Relaxed structures: Ga2AlBSb4

Biaxial strain was applied to Ga2AlBSb4 in the (0001) plane. Positive strain is tensile. Indices refer to the conventional cell of the ordered crystal (P3m1). The atoms and the rest of the lattice relaxed, so that the only stress is the imposed one.

Ga2AlBSb4 (P3m1), relaxed in BLYP (VASP):
{"group": "P3m1", "cell": {"a": 4.31, "c": 14.322}, "sites": [["Al", "1b", "1/3", "2/3", 0.2393], ["B", "1a", 0, 0, 0.0044], ["Ga", "1a", 0, 0, 0.5005], ["Ga", "1b", "1/3", "2/3", 0.7612], ["Sb", "1a", 0, 0, 0.1694], ["Sb", "1a", 0, 0, 0.6917], ["Sb", "1b", "1/3", "2/3", 0.4304], ["Sb", "1b", "1/3", "2/3", 0.9531]]}

Ga2AlBSb4 (P3m1), relaxed in rev-vdW-DF2 (CP2K):
{"group": "P3m1", "cell": {"a": 4.222, "c": 14.091}, "sites": [["Al", "1b", "1/3", "2/3", 0.2403], ["B", "1a", 0, 0, 0.0028], ["Ga", "1a", 0, 0, 0.5016], ["Ga", "1b", "1/3", "2/3", 0.7612], ["Sb", "1a", 0, 0, 0.1687], ["Sb", "1a", 0, 0, 0.6916], ["Sb", "1b", "1/3", "2/3", 0.4311], ["Sb", "1b", "1/3", "2/3", 0.9526]]}

Ga2AlBSb4 (P3m1), -2% biaxial strain in the (0001) plane, relaxed in r2SCAN (our DFT code):
{"group": "P3m1", "cell": {"a": 4.09, "c": 14.032}, "sites": [["Al", "1b", "1/3", "2/3", 0.2416], ["B", "1a", 0, 0, 0.0017], ["Ga", "1a", 0, 0, 0.5035], ["Ga", "1b", "1/3", "2/3", 0.7631], ["Sb", "1a", 0, 0, 0.1665], ["Sb", "1a", 0, 0, 0.691], ["Sb", "1b", "1/3", "2/3", 0.4309], ["Sb", "1b", "1/3", "2/3", 0.9518]]}

Ga2AlBSb4 (P3m1), -2% biaxial strain in the (0001) plane, relaxed in PBEsol (our DFT code):
{"group": "P3m1", "cell": {"a": 4.066, "c": 14.003}, "sites": [["Al", "1b", "1/3", "2/3", 0.2415], ["B", "1a", 0, 0, 0.0011], ["Ga", "1a", 0, 0, 0.504], ["Ga", "1b", "1/3", "2/3", 0.7642], ["Sb", "1a", 0, 0, 0.1651], ["Sb", "1a", 0, 0, 0.6911], ["Sb", "1b", "1/3", "2/3", 0.4305], ["Sb", "1b", "1/3", "2/3", 0.9525]]}

Ga2AlBSb4 (P3m1), -2% biaxial strain in the (0001) plane, relaxed in r2SCAN+SOC (our DFT code):
{"group": "P3m1", "cell": {"a": 4.09, "c": 14.032}, "sites": [["Al", "1b", "1/3", "2/3", 0.2415], ["B", "1a", 0, 0, 0.0017], ["Ga", "1a", 0, 0, 0.5035], ["Ga", "1b", "1/3", "2/3", 0.7631], ["Sb", "1a", 0, 0, 0.1664], ["Sb", "1a", 0, 0, 0.691], ["Sb", "1b", "1/3", "2/3", 0.4309], ["Sb", "1b", "1/3", "2/3", 0.9518]]}

Ga2AlBSb4 (P3m1), -2% biaxial strain in the (0001) plane, relaxed in OFR2 (VASP):
{"group": "P3m1", "cell": {"a": 4.07, "c": 13.98}, "sites": [["Al", "1b", "1/3", "2/3", 0.2421], ["B", "1a", 0, 0, 0.0008], ["Ga", "1a", 0, 0, 0.5038], ["Ga", "1b", "1/3", "2/3", 0.7633], ["Sb", "1a", 0, 0, 0.1663], ["Sb", "1a", 0, 0, 0.691], ["Sb", "1b", "1/3", "2/3", 0.4314], ["Sb", "1b", "1/3", "2/3", 0.9514]]}

Ga2AlBSb4 (P3m1), -2% biaxial strain in the (0001) plane, relaxed in HSE06 (our DFT code):
{"group": "P3m1", "cell": {"a": 4.084, "c": 14.024}, "sites": [["Al", "1b", "1/3", "2/3", 0.2412], ["B", "1a", 0, 0, 0.0019], ["Ga", "1a", 0, 0, 0.5033], ["Ga", "1b", "1/3", "2/3", 0.7636], ["Sb", "1a", 0, 0, 0.1661], ["Sb", "1a", 0, 0, 0.691], ["Sb", "1b", "1/3", "2/3", 0.4303], ["Sb", "1b", "1/3", "2/3", 0.9526]]}

Ga2AlBSb4 (P3m1), -2% biaxial strain in the (0001) plane, relaxed in rev-vdW-DF2 (CP2K):
{"group": "P3m1", "cell": {"a": 4.139, "c": 14.194}, "sites": [["Al", "1b", "1/3", "2/3", 0.2409], ["B", "1a", 0, 0, 0.0026], ["Ga", "1a", 0, 0, 0.5026], ["Ga", "1b", "1/3", "2/3", 0.7635], ["Sb", "1a", 0, 0, 0.1671], ["Sb", "1a", 0, 0, 0.6908], ["Sb", "1b", "1/3", "2/3", 0.4297], ["Sb", "1b", "1/3", "2/3", 0.9528]]}

Ga2AlBSb4 (P3m1), -1% biaxial strain in the (0001) plane, relaxed in r2SCAN (our DFT code):
{"group": "P3m1", "cell": {"a": 4.132, "c": 13.981}, "sites": [["Al", "1b", "1/3", "2/3", 0.2411], ["B", "1a", 0, 0, 0.0019], ["Ga", "1a", 0, 0, 0.5028], ["Ga", "1b", "1/3", "2/3", 0.7622], ["Sb", "1a", 0, 0, 0.1674], ["Sb", "1a", 0, 0, 0.6914], ["Sb", "1b", "1/3", "2/3", 0.4315], ["Sb", "1b", "1/3", "2/3", 0.9518]]}

Ga2AlBSb4 (P3m1), -1% biaxial strain in the (0001) plane, relaxed in PBEsol (our DFT code):
{"group": "P3m1", "cell": {"a": 4.108, "c": 13.942}, "sites": [["Al", "1b", "1/3", "2/3", 0.241], ["B", "1a", 0, 0, 0.0012], ["Ga", "1a", 0, 0, 0.5033], ["Ga", "1b", "1/3", "2/3", 0.7631], ["Sb", "1a", 0, 0, 0.1661], ["Sb", "1a", 0, 0, 0.6915], ["Sb", "1b", "1/3", "2/3", 0.4312], ["Sb", "1b", "1/3", "2/3", 0.9526]]}

Ga2AlBSb4 (P3m1), -1% biaxial strain in the (0001) plane, relaxed in r2SCAN+SOC (our DFT code):
{"group": "P3m1", "cell": {"a": 4.132, "c": 13.981}, "sites": [["Al", "1b", "1/3", "2/3", 0.2411], ["B", "1a", 0, 0, 0.0019], ["Ga", "1a", 0, 0, 0.5028], ["Ga", "1b", "1/3", "2/3", 0.7622], ["Sb", "1a", 0, 0, 0.1674], ["Sb", "1a", 0, 0, 0.6914], ["Sb", "1b", "1/3", "2/3", 0.4315], ["Sb", "1b", "1/3", "2/3", 0.9519]]}

Ga2AlBSb4 (P3m1), -1% biaxial strain in the (0001) plane, relaxed in OFR2 (VASP):
{"group": "P3m1", "cell": {"a": 4.111, "c": 13.923}, "sites": [["Al", "1b", "1/3", "2/3", 0.2417], ["B", "1a", 0, 0, 0.0009], ["Ga", "1a", 0, 0, 0.503], ["Ga", "1b", "1/3", "2/3", 0.7624], ["Sb", "1a", 0, 0, 0.1672], ["Sb", "1a", 0, 0, 0.6913], ["Sb", "1b", "1/3", "2/3", 0.432], ["Sb", "1b", "1/3", "2/3", 0.9514]]}

Ga2AlBSb4 (P3m1), -1% biaxial strain in the (0001) plane, relaxed in HSE06 (our DFT code):
{"group": "P3m1", "cell": {"a": 4.126, "c": 13.97}, "sites": [["Al", "1b", "1/3", "2/3", 0.2407], ["B", "1a", 0, 0, 0.002], ["Ga", "1a", 0, 0, 0.5026], ["Ga", "1b", "1/3", "2/3", 0.7627], ["Sb", "1a", 0, 0, 0.1669], ["Sb", "1a", 0, 0, 0.6914], ["Sb", "1b", "1/3", "2/3", 0.4309], ["Sb", "1b", "1/3", "2/3", 0.9527]]}

Ga2AlBSb4 (P3m1), -1% biaxial strain in the (0001) plane, relaxed in rev-vdW-DF2 (CP2K):
{"group": "P3m1", "cell": {"a": 4.181, "c": 14.137}, "sites": [["Al", "1b", "1/3", "2/3", 0.2408], ["B", "1a", 0, 0, 0.0028], ["Ga", "1a", 0, 0, 0.5021], ["Ga", "1b", "1/3", "2/3", 0.7618], ["Sb", "1a", 0, 0, 0.1681], ["Sb", "1a", 0, 0, 0.6911], ["Sb", "1b", "1/3", "2/3", 0.4307], ["Sb", "1b", "1/3", "2/3", 0.9526]]}

Ga2AlBSb4 (P3m1), +1% biaxial strain in the (0001) plane, relaxed in r2SCAN (our DFT code):
{"group": "P3m1", "cell": {"a": 4.215, "c": 13.885}, "sites": [["Al", "1b", "1/3", "2/3", 0.2403], ["B", "1a", 0, 0, 0.0023], ["Ga", "1a", 0, 0, 0.5015], ["Ga", "1b", "1/3", "2/3", 0.7604], ["Sb", "1a", 0, 0, 0.1691], ["Sb", "1a", 0, 0, 0.6921], ["Sb", "1b", "1/3", "2/3", 0.4325], ["Sb", "1b", "1/3", "2/3", 0.9519]]}

Ga2AlBSb4 (P3m1), +1% biaxial strain in the (0001) plane, relaxed in PBEsol (our DFT code):
{"group": "P3m1", "cell": {"a": 4.191, "c": 13.832}, "sites": [["Al", "1b", "1/3", "2/3", 0.2401], ["B", "1a", 0, 0, 0.0014], ["Ga", "1a", 0, 0, 0.5018], ["Ga", "1b", "1/3", "2/3", 0.7613], ["Sb", "1a", 0, 0, 0.1679], ["Sb", "1a", 0, 0, 0.6923], ["Sb", "1b", "1/3", "2/3", 0.4323], ["Sb", "1b", "1/3", "2/3", 0.9527]]}

Ga2AlBSb4 (P3m1), +1% biaxial strain in the (0001) plane, relaxed in r2SCAN+SOC (our DFT code):
{"group": "P3m1", "cell": {"a": 4.215, "c": 13.884}, "sites": [["Al", "1b", "1/3", "2/3", 0.2403], ["B", "1a", 0, 0, 0.0022], ["Ga", "1a", 0, 0, 0.5015], ["Ga", "1b", "1/3", "2/3", 0.7604], ["Sb", "1a", 0, 0, 0.1691], ["Sb", "1a", 0, 0, 0.6921], ["Sb", "1b", "1/3", "2/3", 0.4325], ["Sb", "1b", "1/3", "2/3", 0.9519]]}

Ga2AlBSb4 (P3m1), +1% biaxial strain in the (0001) plane, relaxed in OFR2 (VASP):
{"group": "P3m1", "cell": {"a": 4.194, "c": 13.819}, "sites": [["Al", "1b", "1/3", "2/3", 0.2408], ["B", "1a", 0, 0, 0.0013], ["Ga", "1a", 0, 0, 0.5017], ["Ga", "1b", "1/3", "2/3", 0.7604], ["Sb", "1a", 0, 0, 0.169], ["Sb", "1a", 0, 0, 0.6921], ["Sb", "1b", "1/3", "2/3", 0.4331], ["Sb", "1b", "1/3", "2/3", 0.9515]]}

Ga2AlBSb4 (P3m1), +1% biaxial strain in the (0001) plane, relaxed in HSE06 (our DFT code):
{"group": "P3m1", "cell": {"a": 4.209, "c": 13.87}, "sites": [["Al", "1b", "1/3", "2/3", 0.2398], ["B", "1a", 0, 0, 0.0023], ["Ga", "1a", 0, 0, 0.5013], ["Ga", "1b", "1/3", "2/3", 0.761], ["Sb", "1a", 0, 0, 0.1686], ["Sb", "1a", 0, 0, 0.6922], ["Sb", "1b", "1/3", "2/3", 0.4319], ["Sb", "1b", "1/3", "2/3", 0.9529]]}

Ga2AlBSb4 (P3m1), +1% biaxial strain in the (0001) plane, relaxed in rev-vdW-DF2 (CP2K):
{"group": "P3m1", "cell": {"a": 4.265, "c": 14.046}, "sites": [["Al", "1b", "1/3", "2/3", 0.2397], ["B", "1a", 0, 0, 0.0028], ["Ga", "1a", 0, 0, 0.5011], ["Ga", "1b", "1/3", "2/3", 0.7609], ["Sb", "1a", 0, 0, 0.1692], ["Sb", "1a", 0, 0, 0.6921], ["Sb", "1b", "1/3", "2/3", 0.4315], ["Sb", "1b", "1/3", "2/3", 0.9527]]}

Ga2AlBSb4 (P3m1), +2% biaxial strain in the (0001) plane, relaxed in r2SCAN (our DFT code):
{"group": "P3m1", "cell": {"a": 4.257, "c": 13.841}, "sites": [["Al", "1b", "1/3", "2/3", 0.24], ["B", "1a", 0, 0, 0.0025], ["Ga", "1a", 0, 0, 0.5009], ["Ga", "1b", "1/3", "2/3", 0.7596], ["Sb", "1a", 0, 0, 0.1699], ["Sb", "1a", 0, 0, 0.6924], ["Sb", "1b", "1/3", "2/3", 0.433], ["Sb", "1b", "1/3", "2/3", 0.9519]]}

Ga2AlBSb4 (P3m1), +2% biaxial strain in the (0001) plane, relaxed in PBEsol (our DFT code):
{"group": "P3m1", "cell": {"a": 4.232, "c": 13.78}, "sites": [["Al", "1b", "1/3", "2/3", 0.2396], ["B", "1a", 0, 0, 0.0015], ["Ga", "1a", 0, 0, 0.5012], ["Ga", "1b", "1/3", "2/3", 0.7605], ["Sb", "1a", 0, 0, 0.1687], ["Sb", "1a", 0, 0, 0.6928], ["Sb", "1b", "1/3", "2/3", 0.4328], ["Sb", "1b", "1/3", "2/3", 0.9529]]}

Ga2AlBSb4 (P3m1), +2% biaxial strain in the (0001) plane, relaxed in BLYP (VASP):
{"group": "P3m1", "cell": {"a": 4.396, "c": 14.243}, "sites": [["Al", "1b", "1/3", "2/3", 0.2386], ["B", "1a", 0, 0, 0.0047], ["Ga", "1a", 0, 0, 0.4995], ["Ga", "1b", "1/3", "2/3", 0.7599], ["Sb", "1a", 0, 0, 0.1706], ["Sb", "1a", 0, 0, 0.6923], ["Sb", "1b", "1/3", "2/3", 0.4311], ["Sb", "1b", "1/3", "2/3", 0.9533]]}

Ga2AlBSb4 (P3m1), +2% biaxial strain in the (0001) plane, relaxed in r2SCAN+SOC (our DFT code):
{"group": "P3m1", "cell": {"a": 4.257, "c": 13.839}, "sites": [["Al", "1b", "1/3", "2/3", 0.2399], ["B", "1a", 0, 0, 0.0024], ["Ga", "1a", 0, 0, 0.5009], ["Ga", "1b", "1/3", "2/3", 0.7596], ["Sb", "1a", 0, 0, 0.1698], ["Sb", "1a", 0, 0, 0.6925], ["Sb", "1b", "1/3", "2/3", 0.433], ["Sb", "1b", "1/3", "2/3", 0.9519]]}

Ga2AlBSb4 (P3m1), +2% biaxial strain in the (0001) plane, relaxed in OFR2 (VASP):
{"group": "P3m1", "cell": {"a": 4.236, "c": 13.772}, "sites": [["Al", "1b", "1/3", "2/3", 0.2404], ["B", "1a", 0, 0, 0.0014], ["Ga", "1a", 0, 0, 0.5011], ["Ga", "1b", "1/3", "2/3", 0.7595], ["Sb", "1a", 0, 0, 0.1699], ["Sb", "1a", 0, 0, 0.6925], ["Sb", "1b", "1/3", "2/3", 0.4336], ["Sb", "1b", "1/3", "2/3", 0.9516]]}

Ga2AlBSb4 (P3m1), +2% biaxial strain in the (0001) plane, relaxed in HSE06 (our DFT code):
{"group": "P3m1", "cell": {"a": 4.251, "c": 13.823}, "sites": [["Al", "1b", "1/3", "2/3", 0.2394], ["B", "1a", 0, 0, 0.0025], ["Ga", "1a", 0, 0, 0.5007], ["Ga", "1b", "1/3", "2/3", 0.7602], ["Sb", "1a", 0, 0, 0.1694], ["Sb", "1a", 0, 0, 0.6925], ["Sb", "1b", "1/3", "2/3", 0.4324], ["Sb", "1b", "1/3", "2/3", 0.9529]]}

Ga2AlBSb4 (P3m1), +2% biaxial strain in the (0001) plane, relaxed in rev-vdW-DF2 (CP2K):
{"group": "P3m1", "cell": {"a": 4.308, "c": 14.001}, "sites": [["Al", "1b", "1/3", "2/3", 0.2392], ["B", "1a", 0, 0, 0.0028], ["Ga", "1a", 0, 0, 0.5005], ["Ga", "1b", "1/3", "2/3", 0.7605], ["Sb", "1a", 0, 0, 0.1698], ["Sb", "1a", 0, 0, 0.6925], ["Sb", "1b", "1/3", "2/3", 0.4318], ["Sb", "1b", "1/3", "2/3", 0.9529]]}

Ga2AlBSb4 (P3m1), +2% biaxial strain in the (0001) plane, other dimensions held, relaxed in r2SCAN (our DFT code):
{"group": "P3m1", "cell": {"a": 4.257, "c": 13.932}, "sites": [["Al", "1b", "1/3", "2/3", 0.24], ["B", "1a", 0, 0, 0.0027], ["Ga", "1a", 0, 0, 0.501], ["Ga", "1b", "1/3", "2/3", 0.7599], ["Sb", "1a", 0, 0, 0.1696], ["Sb", "1a", 0, 0, 0.6922], ["Sb", "1b", "1/3", "2/3", 0.4327], ["Sb", "1b", "1/3", "2/3", 0.9519]]}

Ga2AlBSb4 (P3m1), +2% biaxial strain in the (0001) plane, other dimensions held, relaxed in PBEsol (our DFT code):
{"group": "P3m1", "cell": {"a": 4.232, "c": 13.886}, "sites": [["Al", "1b", "1/3", "2/3", 0.2397], ["B", "1a", 0, 0, 0.0019], ["Ga", "1a", 0, 0, 0.5014], ["Ga", "1b", "1/3", "2/3", 0.7608], ["Sb", "1a", 0, 0, 0.1683], ["Sb", "1a", 0, 0, 0.6925], ["Sb", "1b", "1/3", "2/3", 0.4325], ["Sb", "1b", "1/3", "2/3", 0.9528]]}

Ga2AlBSb4 (P3m1), +2% biaxial strain in the (0001) plane, other dimensions held, relaxed in r2SCAN+SOC (our DFT code):
{"group": "P3m1", "cell": {"a": 4.257, "c": 13.931}, "sites": [["Al", "1b", "1/3", "2/3", 0.24], ["B", "1a", 0, 0, 0.0026], ["Ga", "1a", 0, 0, 0.501], ["Ga", "1b", "1/3", "2/3", 0.7599], ["Sb", "1a", 0, 0, 0.1695], ["Sb", "1a", 0, 0, 0.6923], ["Sb", "1b", "1/3", "2/3", 0.4327], ["Sb", "1b", "1/3", "2/3", 0.9519]]}

Ga2AlBSb4 (P3m1), +2% biaxial strain in the (0001) plane, other dimensions held, relaxed in OFR2 (VASP):
{"group": "P3m1", "cell": {"a": 4.236, "c": 13.869}, "sites": [["Al", "1b", "1/3", "2/3", 0.2404], ["B", "1a", 0, 0, 0.0017], ["Ga", "1a", 0, 0, 0.5013], ["Ga", "1b", "1/3", "2/3", 0.7599], ["Sb", "1a", 0, 0, 0.1695], ["Sb", "1a", 0, 0, 0.6923], ["Sb", "1b", "1/3", "2/3", 0.4333], ["Sb", "1b", "1/3", "2/3", 0.9516]]}

Ga2AlBSb4 (P3m1), +2% biaxial strain in the (0001) plane, other dimensions held, relaxed in HSE06 (our DFT code):
{"group": "P3m1", "cell": {"a": 4.251, "c": 13.92}, "sites": [["Al", "1b", "1/3", "2/3", 0.2395], ["B", "1a", 0, 0, 0.0027], ["Ga", "1a", 0, 0, 0.5009], ["Ga", "1b", "1/3", "2/3", 0.7605], ["Sb", "1a", 0, 0, 0.169], ["Sb", "1a", 0, 0, 0.6923], ["Sb", "1b", "1/3", "2/3", 0.4321], ["Sb", "1b", "1/3", "2/3", 0.9529]]}

Ga2AlBSb4 (P3m1), +2% biaxial strain in the (0001) plane, other dimensions held, relaxed in rev-vdW-DF2 (CP2K):
{"group": "P3m1", "cell": {"a": 4.308, "c": 14.089}, "sites": [["Al", "1b", "1/3", "2/3", 0.2393], ["B", "1a", 0, 0, 0.0031], ["Ga", "1a", 0, 0, 0.5007], ["Ga", "1b", "1/3", "2/3", 0.7606], ["Sb", "1a", 0, 0, 0.1696], ["Sb", "1a", 0, 0, 0.6923], ["Sb", "1b", "1/3", "2/3", 0.4316], ["Sb", "1b", "1/3", "2/3", 0.9528]]}
